Crystal record: Ti2TaBi (P4/mmm)

The starting structure is a calculated one from the Alexandria database (agm001116244).

r2SCAN: meta-GGA DFT (our DFT code), gave the structure
HSE06: hybrid DFT (our DFT code), at the r2SCAN geometry
PBEsol: plane-wave DFT (our DFT code), relaxed for itself
PET-OMAD-S: machine-learned potential, relaxed for itself

Computing times, on virtual CPUs of a shared AMD EPYC server
Method | k-points | One run
r2SCAN (our DFT code) | 11×11×7 | 44 s on 1 CPU
r2SCAN (VASP) | 11×11×7 | not given
PBEsol (our DFT code) | 11×11×7 | 25 s on 1 CPU
SCAN+rVV10 (VASP) | 11×11×7 | not given
r2SCAN (our DFT code, second run) | 11×11×7 | 19 s on 1 CPU
HISS (our DFT code) | 10×10×7 | 84 s on 6 CPUs
HSE06 (our DFT code) | 10×10×7 | 71 s on 6 CPUs
PET-OMAD-S | n/a | under 1 s on 1 CPU
PBEsol+DMFT (w2dynamics) | 10×10×6 | not given
One run is the wall time to compute the 4-atom cell from scratch, at fixed geometry with those k-points, plus any analysis of its bands, orbitals and charges, which differs between methods. DMFT's k-points and times are for primitive cells, which can have fewer atoms, and one run covers its bands and all the iterations of its loop.

The Fermi velocity is from interpolated bands, which at times puts it 10 to 20% too low. HSE06 tends to make a metal's bands too wide and its moments too large, so a GGA is often nearer to measurement. The density of states is a broadened average over interpolated bands, and can be 20% or more from the value at the Fermi level itself.

Formation energy (eV/atom): r2SCAN gives −0.121, PBEsol gives −0.143, PET-OMAD-S gives −0.110
Volume per atom (Å³): r2SCAN gives 18.80, PBEsol gives 18.35, PET-OMAD-S gives 18.56
Bulk modulus (GPa): PBEsol gives 133, PET-OMAD-S gives 113
Density of states at E_F (states/eV per atom): r2SCAN gives 0.76, HSE06 gives 0.62, PBEsol gives 0.77
Shear modulus (GPa): PBEsol gives 69, PET-OMAD-S gives 40
Debye temperature from elasticity (K): PBEsol gives 314, PET-OMAD-S gives 241
Highest phonon at Γ (cm⁻¹): PBEsol gives 238, PET-OMAD-S gives 219
Mean Fermi velocity (10⁵ m/s): r2SCAN gives 3.3, HSE06 gives 4.0, PBEsol gives 3.3

It has no band gap in r2SCAN, and the states at the Fermi level are mainly Ti d. It has none in HISS or HSE06 either. Dynamical mean-field theory (PBEsol+DMFT in w2dynamics; U = 3.7 eV and J = 0.57 eV on Ti d) describes the paramagnet at 600 K. Such results depend on U and J. The paramagnet is a Fermi liquid. It has a mass enhancement of 1.2 and no large unscreened d moment.

At 0 K, PBEsol finds no imaginary vibration at the zone centre.

The crystal is tetragonal (P4/mmm). Its primitive cell in JSON:
{"lattice_angstrom": [[3.5043, 0.0, 0.0], [0.0, 3.5043, 0.0], [0.0, 0.0, 6.1248]], "species": ["Ti", "Ti", "Ta", "Bi"], "fractional": [[0.0, 0.0, 0.2358], [0.0, 0.0, 0.7642], [0.5, 0.5, 0.0], [0.5, 0.5, 0.5]]}